Crystal record: Ga3AlSeS5 (Cm)

This crystal was derived from Ga3AlSeTe5 (Cm; itself made from Ga2Te3 by substitution) by replacing Te by S.

Method
Our DFT code relaxed the cell in r2SCAN, with our DFT code's soft PAW datasets, plane waves to 500 eV, Gaussian smearing of 0.1 eV. That geometry also served for the hybrid HSE06 (our DFT code). A copy was also relaxed with PBEsol (our DFT code) and the machine-learned potential PET-OMat-S.

Computing times, on virtual CPUs of a shared Intel Xeon server
Method | k-points | One run
r2SCAN (our DFT code) | 8×8×8 | 4.2 min on 6 CPUs
r2SCAN (VASP) | 8×8×8 | not given
PBEsol (our DFT code) | 8×8×8 | 2.2 min on 4 CPUs
HSE06 (our DFT code) | 5×5×5 | 4.2 min on 4 CPUs
HISS (our DFT code) | 5×5×5 | 3.9 min on 4 CPUs
PET-OMat-S | n/a | under 1 s on 1 CPU
One run is the wall time to compute the 10-atom cell from scratch, at fixed geometry with those k-points, plus any analysis of its bands, orbitals and charges, which differs between methods.

The formation energy's elemental references include the S8 molecule.

Structure
The crystal is monoclinic, Cm (No. 8), with a = 12.508 Å, b = 3.688 Å, c = 10.776 Å, β = 115.5°. Its sites are Al 2a (0.6580, 0, 0.8263); Ga 2a (0.6631, 0, 0.3301), 2a (0.3386, 0, 0.1671), 2a (0.3406, 0, 0.6683); Se 2a (0.5011, 0, 0.1165); S 2a (0.1681, 0, 0.9586), 2a (0.8344, 0, 0.2963), 2a (0.1690, 0, 0.4643), 2a (0.8273, 0, 0.7923), 2a (0.4999, 0, 0.6302). Al has 4 S at 2.19 to 2.30 Å.

Properties
Property | r2SCAN | HSE06 | PBEsol | PET-OMat-S
Band gap (eV) | 1.45 | 1.99 | 0.88 | n/a
Formation energy (eV/atom) | −0.912 | n/a | −0.754 | −0.743
Volume per atom (Å³) | 22.43 | n/a | 21.78 | 23.24
Bulk modulus (GPa) | n/a | n/a | n/a | 28
Harmonic-mean electron mass (m_e) | 0.265 | n/a | 0.214 | n/a
Harmonic-mean hole mass (m_e) | 0.90 | n/a | 0.86 | n/a

In r2SCAN the gap is indirect; the valence edge is mainly Se p.

Stability
At 0 K, PET-OMat-S finds no imaginary vibration in a supercell of 80 atoms.